Crystal record: AgSn2Bi3 (Cc)

AgSn2Bi3 was derived from AgSn2As3 (Cc) by replacing As by Bi.

We optimised the atoms and lattice with plane-wave PBEsol in our DFT code, keeping the symmetry. We then ran r2SCAN (VASP) and mTASK (VASP) on the result. For comparison we relaxed it with the machine-learned potential PET-OMat-S.

Computing times, on virtual CPUs of a shared Intel Xeon server
Method | k-points | One run
PBEsol (our DFT code) | 5×5×5 | 3.1 min on 2 CPUs
r2SCAN (VASP) | 5×5×5 | not given
mTASK (VASP) | 5×5×5 | not given
HSE06 (our DFT code) | 3×3×3 | 2.6 min on 4 CPUs
PET-OMat-S | n/a | under 1 s on 1 CPU
One run is the wall time to compute the 12-atom cell from scratch, at fixed geometry with those k-points, plus any analysis of its bands, orbitals and charges, which differs between methods.

mTASK is a more strongly nonlocal form of the meta-GGA TASK, made for the gaps of low-dimensional materials. The density of states is a broadened average over interpolated bands, and can be 20% or more from the value at the Fermi level itself.

The crystal is monoclinic (Cc). Its primitive cell in POSCAR format:
AgSn2Bi3
1.0
4.0201 -7.0996 -0.0109
4.0201 7.0996 -0.0109
-2.6716 0 7.6841
Bi Ag Sn
6 2 4
Direct
0.5575 0.7245 0.8671
0.7245 0.5575 0.3671
0.3467 0.8502 0.3635
0.8502 0.3467 0.8635
0.1654 0.0209 0.8665
0.0209 0.1654 0.3665
0.9211 0.1005 0.0139
0.1005 0.9211 0.5139
0.7365 0.237 0.4786
0.237 0.7365 0.9786
0.5528 0.3983 0.9832
0.3983 0.5528 0.4832

At 0 K, PET-OMat-S finds a vibration that is very soft or unstable. In PBEsol it is unstable against its elements.

Method | Formation energy (eV/atom) | Volume per atom (Å³) | Density of states within 0.4 eV of E_F (states/eV per atom)
PBEsol | 0.169 | 36.52 | 0.23
PET-OMat-S | 0.154 | 39.13 | n/a
r2SCAN | n/a | n/a | 0.18
mTASK | n/a | n/a | 0.13

It has no band gap in PBEsol.